Relaxed structures: In2Si2O7

In In2Si2O7, a fraction x of the In atoms was replaced by Y. Every composition used one cell of 11 atoms with 2 of these sites, and the atoms and the lattice relaxed.

In2Si2O7 (C2/m), relaxed in optB88-vdW (SIESTA):
{"group": "C2/m", "cell": {"a": 6.746, "b": 8.715, "c": 4.758, "beta": 102.49}, "sites": [["In", "4g", 0, 0.3054, 0], ["O", "2c", 0, 0, 0.5], ["O", "4i", 0.108, 0.5, 0.2809], ["O", "8j", 0.238, 0.1579, 0.2231], ["Si", "4i", 0.2222, 0, 0.4125]]}

YInSi2O7 (C2), relaxed in optB88-vdW (SIESTA):
{"group": "C2", "cell": {"a": 6.846, "b": 8.833, "c": 4.735, "beta": 101.41}, "sites": [["In", "2a", 0, 0.3109, 0], ["O", "2b", 0, 0.9659, 0.5], ["O", "4c", 0.116, 0.5067, 0.2803], ["O", "4c", 0.2259, 0.1567, 0.2277], ["O", "4c", 0.2496, 0.348, 0.7804], ["Si", "4c", 0.2208, 0.9989, 0.4152], ["Y", "2a", 0, 0.7027, 0]]}

Y2Si2O7 (C2/m), relaxed in optB88-vdW (SIESTA):
{"group": "C2/m", "cell": {"a": 6.942, "b": 8.996, "c": 4.748, "beta": 101.79}, "sites": [["O", "2c", 0, 0, 0.5], ["O", "4i", 0.117, 0.5, 0.2811], ["O", "8j", 0.2385, 0.1515, 0.2229], ["Si", "4i", 0.2206, 0, 0.414], ["Y", "4g", 0, 0.3046, 0]]}
